Tetragonal Hf8NiGe3 from first principles

This crystal was modelled from Hf2Ge (I4/mcm) by replacing 25% of the Ge by Ni in an ordered pattern.

How was it computed?
VASP relaxed the cell in r2SCAN, with PBE PAW potentials (Ni, Ge_d, Hf_pv), a 500 eV cutoff, Gaussian smearing of 0.1 eV. A copy was also relaxed with the machine-learned potential MACE-MPA-0.

Computing times, on virtual CPUs of a shared Intel Xeon server
Method | k-points | One run
r2SCAN (VASP) | 6×5×5 | not given
r2SCAN (GPAW) | 6×5×5 | 4.7 min on 8 CPUs
MACE-MPA-0 | n/a | under 1 s on 1 CPU
PBEsol+DMFT (w2dynamics) | 6×6×6 | not given
One run is the wall time to compute the 12-atom cell from scratch, at fixed geometry with those k-points, plus any analysis of its bands, orbitals and charges, which differs between methods. DMFT's k-points and times are for primitive cells, which can have fewer atoms, and one run covers its bands and all the iterations of its loop.

In a related crystal, the density of states within 0.4 eV of E_F still moved on a denser k-mesh. The properties listed below are for a state with no moment on Ni. The density of states is a broadened average over interpolated bands, and can be 20% or more from the value at the Fermi level itself.

Where are the atoms?
The crystal is tetragonal (P422). Its primitive cell in extended XYZ format, in Å:
12
Lattice="0 0 5.2664 -6.5475 0 0 0 -6.5475 0" pbc="T T T"
Ni 0 0 3.95
Ge -3.274 -3.274 1.317
Ge 0 0 1.317
Ge -3.274 -3.274 3.95
Hf -2.23 -5.541 5.258
Hf -5.541 -2.23 2.642
Hf -1.007 -4.318 2.642
Hf -4.318 -1.007 5.258
Hf -4.318 -5.541 2.642
Hf -1.007 -2.23 5.258
Hf -5.541 -4.318 5.258
Hf -2.23 -1.007 2.642

What is known of its stability?
At 0 K, MACE-MPA-0 finds no imaginary vibration in a supercell of 24 atoms. Its r2SCAN energy of mixing from Hf2Ge and Hf2Ni in the I4/mcm structure is +37 meV/atom.

What does the calculation predict?
Formation energy (eV/atom): r2SCAN gives −0.592, MACE-MPA-0 gives −0.565
Volume per atom (Å³): r2SCAN gives 18.81, MACE-MPA-0 gives 19.15
Bulk modulus (GPa): MACE-MPA-0 gives 139
Density of states within 0.4 eV of E_F (states/eV per atom): r2SCAN gives 0.74

It has no band gap in r2SCAN, and the states at the Fermi level are mainly Hf d. Dynamical mean-field theory (PBEsol+DMFT in w2dynamics; U = 8.5 eV and J = 0.93 eV on Ni d) describes the paramagnet at 600 K. Such results depend on U and J. The paramagnet is a Fermi liquid. It has a mass enhancement of 1.0 and no large unscreened d moment.